Crystal record: MnAuNiGe (F-43m)

This crystal was modelled from MnRhNiSn (F-43m; itself made from Ni2MnSn by substitution) by replacing Sn by Ge, then replacing Rh by Co, then replacing Co by Au.

How was it computed?
We optimised the atoms and lattice with plane-wave PBEsol in VASP, keeping the symmetry. We then ran r2SCAN (GPAW) on the result. For comparison we relaxed it with the machine-learned potential MACE-MPA-0.

Computing times, on virtual CPUs of a shared server
Method | k-points | One run
PBEsol (VASP) | 11×11×11 | not given
r2SCAN (GPAW) | 11×11×11 | 2.5 min on 8 CPUs
MACE-MPA-0 | n/a | under 1 s on 1 CPU
One run is the wall time to compute the 4-atom cell from scratch, at fixed geometry with those k-points, plus any analysis of its bands, orbitals and charges, which differs between methods.

A machine-learned potential finds that this structure, once disturbed, distorts and gains at least 83 meV per atom. The density of states is a broadened average over interpolated bands, and can be 20% or more from the value at the Fermi level itself. The formation energy's elemental references include antiferromagnetic fcc Mn. Bulk MnAuNiGe was computed with parallel spins. At its relaxed geometry under PBEsol, the lower of two antiparallel starts ends about 50 meV per magnetic atom higher, and no other order was tried.

Where are the atoms?
data_MnAuNiGe
_symmetry_space_group_name_H-M 'F-43m'
_symmetry_Int_Tables_number 216
_cell_length_a 6.093
_cell_length_b 6.093
_cell_length_c 6.093
_cell_angle_alpha 90
_cell_angle_beta 90
_cell_angle_gamma 90
loop_
_atom_site_label
_atom_site_fract_x
_atom_site_fract_y
_atom_site_fract_z
Mn1 0 0 0
Ni1 0.25 0.25 0.75
Au1 0.25 0.25 0.25
Ge1 0 0 0.5

What does the calculation predict?
Property | Method and value
Formation energy (eV/atom) | PBEsol gives 0.046, MACE-MPA-0 gives 0.035
Spin moment per atom (μB) | PBEsol gives 1.01, r2SCAN gives 1.08
Volume per atom (Å³) | PBEsol gives 14.13, MACE-MPA-0 gives 15.00
Density of states at E_F (states/eV per atom) | PBEsol gives 0.58, r2SCAN gives 0.50

It has no band gap in PBEsol, and the states at the Fermi level are mainly Ni d and Mn d.

What is known of its stability?
At 0 K, PBEsol finds no imaginary vibration at the zone centre, though MACE-MPA-0 finds it unstable against strain. In PBEsol it is unstable against its elements.